Cd7Se2Te5 (R3m)

This crystal was modelled from Hg7Se2Te5 (R3m; itself made from HgTe by substitution) by replacing Hg by Cd.

How was it computed?
The geometry is from PBE (VASP, 450 eV cutoff) under symmetry constraints. Single-point runs followed with the hybrid HSE06 (VASP). Values from the machine-learned potential PET-OMat-S follow a separate relaxation.

Computing times, on virtual CPUs of a shared server
Method | k-points | One run
PBE (VASP) | 6×6×6 | 3.4 min on 4 CPUs
r2SCAN (VASP) | 6×6×6 | 9.1 min on 16 CPUs
HSE06 (VASP) | 3×3×3 | 8.3 min on 16 CPUs
PET-OMat-S | n/a | under 1 s on 1 CPU
One run is the wall time to compute the 14-atom cell from scratch, at fixed geometry with those k-points, plus any analysis of its bands, orbitals and charges, which differs between methods.

Spin-orbit coupling is left out of the properties listed below, though the crystal holds Te.

What does the calculation predict?
Band gap (eV): PBE gives 0.25, HSE06 gives 1.07
Formation energy (eV/atom): PBE gives −0.492, PET-OMat-S gives −0.496
Volume per atom (Å³): PBE gives 34.36, PET-OMat-S gives 34.45
Bulk modulus (GPa): PET-OMat-S gives 37

The PBE gap is so narrow that the bands may be crossed or inverted.

What has been measured?
The measured band gap is 1.39 eV (McGott et al., 2024; one of 2 reports; on samples of about this composition whose sites are disordered), while HSE06 gives 1.07 eV.

What is known of its stability?
At 0 K, PET-OMat-S finds no imaginary vibration in a supercell of 56 atoms.

Where are the atoms?
data_Cd7Se2Te5
_symmetry_space_group_name_H-M 'R3m'
_symmetry_Int_Tables_number 160
_cell_length_a 4.6
_cell_length_b 4.6
_cell_length_c 78.753
_cell_angle_alpha 90
_cell_angle_beta 90
_cell_angle_gamma 120
loop_
_atom_site_label
_atom_site_fract_x
_atom_site_fract_y
_atom_site_fract_z
Se1 0 0 0.8943
Se2 0 0 0.3206
Te1 0 0 0.0333
Te2 0 0 0.7491
Te3 0 0 0.4649
Te4 0 0 0.1807
Te5 0 0 0.607
Cd1 0 0 0.9969
Cd2 0 0 0.7128
Cd3 0 0 0.4286
Cd4 0 0 0.1444
Cd5 0 0 0.8602
Cd6 0 0 0.5706
Cd7 0 0 0.2865